Relaxed structures: TiMnSb

In TiMnSb, every Ti atom was replaced by Zr, Nb or Hf. Each began in the structure of TiMnSb, and the atoms and the lattice relaxed within its symmetry.

TiMnSb (P4/nmm), relaxed in N12 (VASP):
{"group": "P4/nmm", "origin": 2, "cell": {"a": 4.041, "c": 6.017}, "sites": [["Mn", "2a", 0.25, 0.75, 0], ["Sb", "2c", 0.25, 0.25, 0.2711], ["Ti", "2c", 0.25, 0.25, 0.7479]]}

ZrMnSb (P4/nmm), relaxed in PBEsol (VASP):
{"group": "P4/nmm", "origin": 2, "cell": {"a": 4.165, "c": 6.354}, "sites": [["Mn", "2a", 0.25, 0.75, 0], ["Sb", "2c", 0.25, 0.25, 0.2446], ["Zr", "2c", 0.25, 0.25, 0.7225]]}

ZrMnSb (P4/nmm), relaxed in N12 (VASP):
{"group": "P4/nmm", "origin": 2, "cell": {"a": 4.073, "c": 6.476}, "sites": [["Mn", "2a", 0.25, 0.75, 0], ["Sb", "2c", 0.25, 0.25, 0.2339], ["Zr", "2c", 0.25, 0.25, 0.6976]]}

NbMnSb (P4/nmm), relaxed in r2SCAN (VASP):
{"group": "P4/nmm", "origin": 2, "cell": {"a": 4.115, "c": 6.165}, "sites": [["Mn", "2a", 0.25, 0.75, 0], ["Nb", "2c", 0.25, 0.25, 0.7395], ["Sb", "2c", 0.25, 0.25, 0.2724]]}

NbMnSb (P4/nmm), relaxed in PBEsol (VASP):
{"group": "P4/nmm", "origin": 2, "cell": {"a": 4.06, "c": 6.174}, "sites": [["Mn", "2a", 0.25, 0.75, 0], ["Nb", "2c", 0.25, 0.25, 0.7346], ["Sb", "2c", 0.25, 0.25, 0.273]]}

NbMnSb (P4/nmm), relaxed in N12 (VASP):
{"group": "P4/nmm", "origin": 2, "cell": {"a": 4.018, "c": 6.175}, "sites": [["Mn", "2a", 0.25, 0.75, 0], ["Nb", "2c", 0.25, 0.25, 0.719], ["Sb", "2c", 0.25, 0.25, 0.2631]]}

HfMnSb (P4/nmm), relaxed in PBEsol (VASP):
{"group": "P4/nmm", "origin": 2, "cell": {"a": 4.174, "c": 6.245}, "sites": [["Hf", "2c", 0.25, 0.25, 0.7328], ["Mn", "2a", 0.25, 0.75, 0], ["Sb", "2c", 0.25, 0.25, 0.2518]]}

HfMnSb (P4/nmm), relaxed in N12 (VASP):
{"group": "P4/nmm", "origin": 2, "cell": {"a": 4.112, "c": 6.272}, "sites": [["Hf", "2c", 0.25, 0.25, 0.7167], ["Mn", "2a", 0.25, 0.75, 0], ["Sb", "2c", 0.25, 0.25, 0.2441]]}

HfMnSb (P4/nmm), held on the lattice of TiMnSb, relaxed in r2SCAN (VASP):
{"group": "P4/nmm", "origin": 2, "cell": {"a": 4.122, "c": 6.059}, "sites": [["Hf", "2c", 0.25, 0.25, 0.7302], ["Mn", "2a", 0.25, 0.75, 0], ["Sb", "2c", 0.25, 0.25, 0.2538]]}

HfMnSb (P4/nmm), held on the lattice of TiMnSb, relaxed in PBEsol (VASP):
{"group": "P4/nmm", "origin": 2, "cell": {"a": 4.068, "c": 6.042}, "sites": [["Hf", "2c", 0.25, 0.25, 0.7242], ["Mn", "2a", 0.25, 0.75, 0], ["Sb", "2c", 0.25, 0.25, 0.2545]]}

HfMnSb (P4/nmm), held on the lattice of TiMnSb, relaxed in N12 (VASP):
{"group": "P4/nmm", "origin": 2, "cell": {"a": 4.041, "c": 6.017}, "sites": [["Hf", "2c", 0.25, 0.25, 0.7147], ["Mn", "2a", 0.25, 0.75, 0], ["Sb", "2c", 0.25, 0.25, 0.2483]]}
